Relaxed structures: ScZnSn

Films of ScZnSn were cut with (001), (010) or (100) faces. Each has the bulk's composition, and bare surfaces. Indices refer to the conventional cell of the ordered crystal (Pnma). The in-plane lattice was held at the bulk's, and all atoms relaxed.

ScZnSn (Pnma), relaxed in PBEsol:
{"group": "Pnma", "cell": {"a": 6.674, "b": 4.287, "c": 8.214}, "sites": [["Sc", "4c", 0.0026, 0.25, 0.8002], ["Sn", "4c", 0.2162, 0.75, 0.5884], ["Zn", "4c", 0.2046, 0.25, 0.4055]]}

ScZnSn (Pnma), relaxed in r2SCAN+D3(BJ)-ATM:
{"group": "Pnma", "cell": {"a": 6.752, "b": 4.287, "c": 8.232}, "sites": [["Sc", "4c", 0.004, 0.25, 0.8022], ["Sn", "4c", 0.2174, 0.75, 0.5897], ["Zn", "4c", 0.1985, 0.25, 0.406]]}

The (001) surface of ScZnSn (Pnma), 12.3 Å film, relaxed in r2SCAN:
18
Lattice="6.7963 0 0 0 4.2978 0 0 0 23.8773" pbc="T T F"
Sn 1.571 3.223 6.479
Zn 5.565 3.223 6.51
Sc 3.414 1.074 7.529
Sc 0.035 1.074 8.11
Zn 2.011 3.223 9.086
Sn 4.931 3.223 9.181
Sn 1.778 1.074 10.602
Zn 4.667 1.074 10.654
Sc 6.716 3.223 11.687
Sc 3.318 3.223 12.19
Zn 1.269 1.074 13.224
Sn 5.176 1.074 13.275
Sn 1.533 3.223 14.697
Zn 5.409 3.223 14.792
Sc 3.434 1.074 15.767
Sc 0.016 1.074 16.348
Zn 2.167 3.223 17.368
Sn 4.969 3.223 17.399

The (001) surface of ScZnSn (Pnma), 12.3 Å film, relaxed in PBEsol:
18
Lattice="6.6753 0 0 0 4.2868 0 0 0 23.8773" pbc="T T F"
Sn 1.554 3.215 6.5
Zn 5.392 3.215 6.533
Sc 3.337 1.072 7.641
Sc 0.03 1.072 8.116
Zn 1.906 3.215 9.113
Sn 4.864 3.215 9.213
Sn 1.759 1.072 10.6
Zn 4.677 1.072 10.667
Sc 6.624 3.215 11.73
Sc 3.287 3.215 12.147
Zn 1.339 1.072 13.21
Sn 5.096 1.072 13.277
Sn 1.526 3.215 14.664
Zn 5.244 3.215 14.765
Sc 3.368 1.072 15.761
Sc 0 1.072 16.236
Zn 2.054 3.215 17.344
Sn 4.892 3.215 17.377

The (001) surface of ScZnSn (Pnma), 12.3 Å film, relaxed in r2SCAN+D3(BJ)-ATM:
18
Lattice="6.7517 0 0 0 4.2875 0 0 0 23.8773" pbc="T T F"
Sn 1.561 3.216 6.491
Zn 5.512 3.216 6.526
Sc 3.388 1.072 7.56
Sc 0.032 1.072 8.122
Zn 1.981 3.216 9.099
Sn 4.902 3.216 9.196
Sn 1.772 1.072 10.605
Zn 4.66 1.072 10.66
Sc 6.68 3.216 11.695
Sc 3.304 3.216 12.182
Zn 1.284 1.072 13.218
Sn 5.148 1.072 13.272
Sn 1.526 3.216 14.682
Zn 5.357 3.216 14.778
Sc 3.408 1.072 15.755
Sc 0.012 1.072 16.317
Zn 2.136 3.216 17.352
Sn 4.937 3.216 17.386

The (010) surface of ScZnSn (Pnma), 8.6 Å film, relaxed in r2SCAN:
24
Lattice="8.278 0 0 0 6.7963 0 0 0 19.4695" pbc="T T F"
Zn 3.713 1.367 6.175
Zn 0.426 4.765 6.175
Sn 0.572 1.817 6.259
Sn 3.567 5.215 6.259
Sc 6.369 0.02 6.561
Sc 6.048 3.418 6.561
Sc 2.3 3.382 8.44
Sc 1.839 6.78 8.44
Zn 7.587 2.092 8.611
Zn 4.83 5.49 8.611
Sn 4.894 1.626 8.706
Sn 7.523 5.024 8.706
Sn 0.755 1.772 10.764
Sn 3.384 5.17 10.764
Zn 3.448 1.306 10.859
Zn 0.691 4.704 10.859
Sc 6.439 0.016 11.029
Sc 5.978 3.414 11.029
Sc 2.23 3.379 12.909
Sc 1.909 6.777 12.909
Sn 4.711 1.581 13.211
Sn 7.705 4.979 13.211
Zn 7.852 2.031 13.294
Zn 4.565 5.429 13.294

The (010) surface of ScZnSn (Pnma), 8.6 Å film, relaxed in PBEsol:
24
Lattice="8.2124 0 0 0 6.6753 0 0 0 19.4695" pbc="T T F"
Zn 3.596 1.441 6.226
Sn 0.573 1.752 6.244
Zn 0.51 4.779 6.226
Sn 3.533 5.09 6.244
Sc 6.266 0.01 6.569
Sc 6.053 3.348 6.569
Sc 2.234 3.326 8.477
Sc 1.872 6.664 8.477
Zn 7.528 1.926 8.596
Zn 4.791 5.264 8.596
Sn 4.832 1.593 8.698
Sn 7.486 4.931 8.698
Sn 0.726 1.745 10.772
Sn 3.38 5.082 10.772
Zn 3.422 1.411 10.874
Zn 0.685 4.749 10.874
Sc 6.34 0.012 10.993
Sc 5.979 3.349 10.993
Sc 2.16 3.328 12.9
Sc 1.947 6.665 12.9
Sn 4.679 1.585 13.226
Zn 7.702 1.896 13.243
Sn 7.639 4.923 13.226
Zn 4.616 5.234 13.243

The (010) surface of ScZnSn (Pnma), 8.6 Å film, relaxed in r2SCAN+D3(BJ)-ATM:
24
Lattice="8.2314 0 0 0 6.7517 0 0 0 19.4695" pbc="T T F"
Zn 3.663 1.39 6.185
Zn 0.453 4.766 6.185
Sn 0.58 1.79 6.251
Sn 3.536 5.166 6.251
Sc 6.314 0.015 6.555
Sc 6.033 3.391 6.555
Sc 2.265 3.363 8.46
Sc 1.85 6.739 8.46
Zn 7.548 2.028 8.602
Zn 4.799 5.404 8.602
Sn 4.855 1.615 8.7
Sn 7.492 4.991 8.7
Sn 0.739 1.761 10.769
Sn 3.377 5.137 10.769
Zn 3.432 1.348 10.867
Zn 0.683 4.724 10.867
Sc 6.381 0.013 11.009
Sc 5.966 3.389 11.009
Sc 2.198 3.361 12.915
Sc 1.918 6.737 12.915
Sn 4.696 1.585 13.219
Sn 7.651 4.961 13.219
Zn 7.778 1.986 13.285
Zn 4.569 5.361 13.285

The (100) surface of ScZnSn (Pnma), 13.3 Å film, relaxed in r2SCAN:
24
Lattice="4.2978 0 0 0 8.278 0 0 0 25.842" pbc="T T F"
Sn 1.074 0.608 6.257
Zn 3.223 7.317 6.564
Sc 3.223 2.085 7.669
Sc 1.074 6.154 7.897
Zn 1.074 0.742 9.077
Sn 1.074 3.444 9.415
Sn 3.223 7.564 9.545
Zn 3.223 4.913 9.968
Sc 3.223 1.782 11.16
Sc 1.074 6.649 11.348
Zn 1.074 3.459 12.374
Sn 3.223 4.951 12.782
Sn 1.074 0.812 13.059
Zn 3.223 7.598 13.468
Sc 3.223 2.51 14.494
Sc 1.074 5.921 14.682
Zn 1.074 0.774 15.874
Sn 1.074 3.425 16.297
Sn 3.223 7.582 16.427
Zn 3.223 4.881 16.765
Sc 3.223 2.015 17.945
Sc 1.074 6.224 18.173
Zn 1.074 3.178 19.278
Sn 3.223 4.747 19.585

The (100) surface of ScZnSn (Pnma), 13.3 Å film, relaxed in PBEsol:
24
Lattice="4.2868 0 0 0 8.2124 0 0 0 25.842" pbc="T T F"
Sn 1.072 0.629 6.398
Zn 3.215 7.29 6.703
Sc 3.215 2.099 7.805
Sc 1.072 6.093 8.002
Zn 1.072 0.747 9.211
Sn 1.072 3.418 9.525
Sn 3.215 7.52 9.624
Zn 3.215 4.88 9.943
Sc 3.215 1.797 11.225
Sc 1.072 6.527 11.359
Zn 1.072 3.402 12.501
Sn 3.215 4.872 12.775
Sn 1.072 0.766 13.067
Zn 3.215 7.508 13.341
Sc 3.215 2.421 14.483
Sc 1.072 5.903 14.617
Zn 1.072 0.774 15.899
Sn 1.072 3.414 16.218
Sn 3.215 7.524 16.317
Zn 3.215 4.853 16.631
Sc 3.215 1.987 17.84
Sc 1.072 6.205 18.037
Zn 1.072 3.184 19.139
Sn 3.215 4.735 19.444

The (100) surface of ScZnSn (Pnma), 13.3 Å film, relaxed in r2SCAN+D3(BJ)-ATM:
24
Lattice="4.2875 0 0 0 8.2314 0 0 0 25.842" pbc="T T F"
Sn 1.072 0.616 6.298
Zn 3.216 7.281 6.602
Sc 3.216 2.097 7.708
Sc 1.072 6.107 7.925
Zn 1.072 0.741 9.118
Sn 1.072 3.426 9.454
Sn 3.216 7.524 9.565
Zn 3.216 4.885 9.971
Sc 3.216 1.777 11.182
Sc 1.072 6.592 11.35
Zn 1.072 3.431 12.414
Sn 3.216 4.91 12.781
Sn 1.072 0.795 13.061
Zn 3.216 7.547 13.428
Sc 3.216 2.477 14.492
Sc 1.072 5.893 14.66
Zn 1.072 0.769 15.871
Sn 1.072 3.409 16.277
Sn 3.216 7.542 16.388
Zn 3.216 4.856 16.724
Sc 3.216 1.991 17.917
Sc 1.072 6.213 18.134
Zn 1.072 3.165 19.24
Sn 3.216 4.732 19.544
